Relaxed structures: Ag2InSn

A uniaxial stress strained Ag2InSn along [0001]. Positive strain is tensile. The atoms and the rest of the lattice relaxed, so that the only stress is the imposed one.

Ag2InSn (P-6m2), -1.5% uniaxial strain along [0001], relaxed in PBE:
{"group": "P-6m2", "cell": {"a": 3.342, "c": 9.159}, "sites": [["Ag", "2i", "2/3", "1/3", 0.2557], ["In", "1b", 0, 0, 0.5], ["Sn", "1a", 0, 0, 0]]}

Ag2InSn (P-6m2), -0.75% uniaxial strain along [0001], relaxed in PBE:
{"group": "P-6m2", "cell": {"a": 3.33, "c": 9.229}, "sites": [["Ag", "2i", "2/3", "1/3", 0.2559], ["In", "1b", 0, 0, 0.5], ["Sn", "1a", 0, 0, 0]]}

Ag2InSn (P-6m2), +0.75% uniaxial strain along [0001], relaxed in PBE:
{"group": "P-6m2", "cell": {"a": 3.308, "c": 9.369}, "sites": [["Ag", "2i", "2/3", "1/3", 0.2563], ["In", "1b", 0, 0, 0.5], ["Sn", "1a", 0, 0, 0]]}

Ag2InSn (P-6m2), +1.5% uniaxial strain along [0001], relaxed in PBE:
{"group": "P-6m2", "cell": {"a": 3.3, "c": 9.438}, "sites": [["Ag", "2i", "2/3", "1/3", 0.2566], ["In", "1b", 0, 0, 0.5], ["Sn", "1a", 0, 0, 0]]}

Ag2InSn (P-6m2), +1.5% uniaxial strain along [0001], other dimensions held, relaxed in PBE:
{"group": "P-6m2", "cell": {"a": 3.318, "c": 9.438}, "sites": [["Ag", "2i", "2/3", "1/3", 0.2565], ["In", "1b", 0, 0, 0.5], ["Sn", "1a", 0, 0, 0]]}
